Crystal record: SnPb5O8 (P2/m)

SnPb5O8 was derived from Pb3O4 (Pbam) by replacing 16.7% of the Pb by Sn in an ordered pattern.

Method
We optimised the atoms and lattice with plane-wave r2SCAN in VASP, keeping the symmetry. We then ran the hybrid HSE06 (VASP) on the result. For comparison we relaxed it with PBEsol (VASP).

Computing times, on virtual CPUs of a shared Intel Xeon server
Method | k-points | One run
r2SCAN (VASP) | 4×3×7 | 3.6 min on 8 CPUs
PBEsol (VASP) | 4×3×7 | 4.7 min on 2 CPUs
HSE06 (VASP) | 2×2×4 | 9.4 min on 16 CPUs
One run is the wall time to compute the 14-atom cell from scratch, at fixed geometry with those k-points, plus any analysis of its bands, orbitals and charges, which differs between methods.

Spin-orbit coupling is left out of the properties listed below, though the crystal holds Pb. Optical values are for the mean permittivity over polarisations, from direct transitions, broadened by 0.1 eV or more, and lack excitons, local fields and phonons. They have a k-mesh of their own (6×4×10), which can leave them a few per cent off. For HSE06 they come from the transitions of r2SCAN, all moved by the difference between the direct gaps, which can jump by a few tenths of an eV where that gap changes its k-point or its bands. The onset of absorption is not the band gap. In tests on known crystals, it was typically 23% too low in PBEsol and 8% too low in r2SCAN, but 9% too high with the hybrid HSE06.

Structure
The crystal is monoclinic (P2/m). Its primitive cell in extended XYZ format, in Å:
14
Lattice="6.9081 0.0386 0 0.0564 9.8817 0 0 0 3.3801" pbc="T T T"
O 1.019 1.784 0
O 5.945 8.137 0
O 4.54 3.054 0
O 2.425 6.866 0
O 1.11 9.062 1.69
O 5.855 0.859 1.69
O 4.583 5.884 1.69
O 2.381 4.037 1.69
Sn 0 0 0
Pb 3.482 4.96 0
Pb 0.039 3.03 1.69
Pb 6.926 6.89 1.69
Pb 3.524 1.84 1.69
Pb 3.44 8.08 1.69

Properties
Property | Method and value
Band gap (eV) | r2SCAN gives 1.22, HSE06 gives 1.75, PBEsol gives 0.81
Formation energy (eV/atom) | r2SCAN gives −1.338, PBEsol gives −1.241
Volume per atom (Å³) | r2SCAN gives 16.48, PBEsol gives 16.04
Onset of strong absorption (10 per μm), in eV | r2SCAN gives 2.79, HSE06 gives 3.37, PBEsol gives 2.22

In r2SCAN the gap is indirect; the valence edge is mainly O p and Pb s; the conduction edge is mainly O p and Pb s.

Stability
At 0 K, the machine-learned potential SevenNet-0 finds no imaginary vibration in a supercell of 56 atoms. Its r2SCAN energy of mixing from Pb3O4 and Sn3O4 in the Pbam structure is −110 meV/atom.